Relaxed structures: RhCo2Pt

The outermost plane of Co on both faces of a (100) film of RhCo2Pt was replaced by Al, Ni or Ru. The film has 16 atoms in its cell. They relaxed, at the in-plane lattice that an earlier step gave it.

A (100) film of RhCo2Pt, about 7 Å thick, spin-polarized, relaxed in PBEsol:
16
Lattice="7.4039 0 0 0 3.6872 0 0 0 18.5307" pbc="T T F"
Pt 1.874 0 6.505
Rh 7.378 1.844 6.513
Co 5.559 0 6.626
Co 3.701 1.844 6.624
Co 0.002 0 8.269
Rh 3.711 0 8.331
Co 1.834 1.844 8.274
Pt 5.558 1.844 8.36
Pt 1.856 0 10.171
Rh 0.009 1.844 10.2
Co 5.536 0 10.257
Co 3.704 1.844 10.262
Co 7.403 0 11.906
Co 1.857 1.844 11.905
Rh 3.676 0 12.018
Pt 5.576 1.844 12.025

A (100) film of RhCo2Pt, about 7 Å thick, with Al for the outermost Co, spin-polarized, relaxed in PBEsol:
16
Lattice="7.4039 0 0 0 3.6872 0 0 0 18.5202" pbc="T T F"
Pt 1.865 0 6.425
Rh 7.387 1.844 6.437
Al 5.751 0 6.516
Al 3.511 1.844 6.536
Rh 3.699 0 8.311
Co 1.759 1.844 8.349
Pt 5.571 1.844 8.332
Co 0.072 0 8.354
Pt 1.869 0 10.188
Co 5.461 0 10.171
Co 3.774 1.844 10.166
Rh 7.401 1.844 10.209
Al 7.213 0 11.984
Al 2.049 1.844 12.004
Rh 3.685 0 12.084
Pt 5.567 1.844 12.095

A (100) film of RhCo2Pt, about 7 Å thick, with Ni for the outermost Co, spin-polarized, relaxed in PBEsol:
16
Lattice="7.4039 0 0 0 3.6872 0 0 0 18.5202" pbc="T T F"
Pt 1.867 0 6.528
Rh 7.399 1.844 6.537
Ni 5.572 0 6.624
Ni 3.679 1.844 6.625
Co 0.016 0 8.287
Rh 3.709 0 8.343
Co 1.811 1.844 8.304
Pt 5.561 1.844 8.357
Pt 1.859 0 10.163
Co 5.513 0 10.217
Rh 0.007 1.844 10.177
Co 3.718 1.844 10.233
Ni 7.381 0 11.895
Ni 1.871 1.844 11.896
Rh 3.697 0 11.983
Pt 5.569 1.844 11.992

A (100) film of RhCo2Pt, about 7 Å thick, with Ru for the outermost Co, spin-polarized, relaxed in PBEsol:
16
Lattice="7.4039 0 0 0 3.6872 0 0 0 18.5202" pbc="T T F"
Pt 1.854 0 6.453
Ru 5.506 0 6.501
Ru 3.781 1.844 6.487
Rh 7.377 1.844 6.471
Co 0.022 0 8.246
Co 1.809 1.844 8.243
Rh 3.694 0 8.328
Pt 5.573 1.844 8.391
Pt 1.871 0 10.13
Rh 7.396 1.844 10.192
Co 5.511 0 10.277
Co 3.724 1.844 10.274
Ru 0.079 0 12.033
Rh 3.675 0 12.049
Ru 1.804 1.844 12.019
Pt 5.556 1.844 12.067
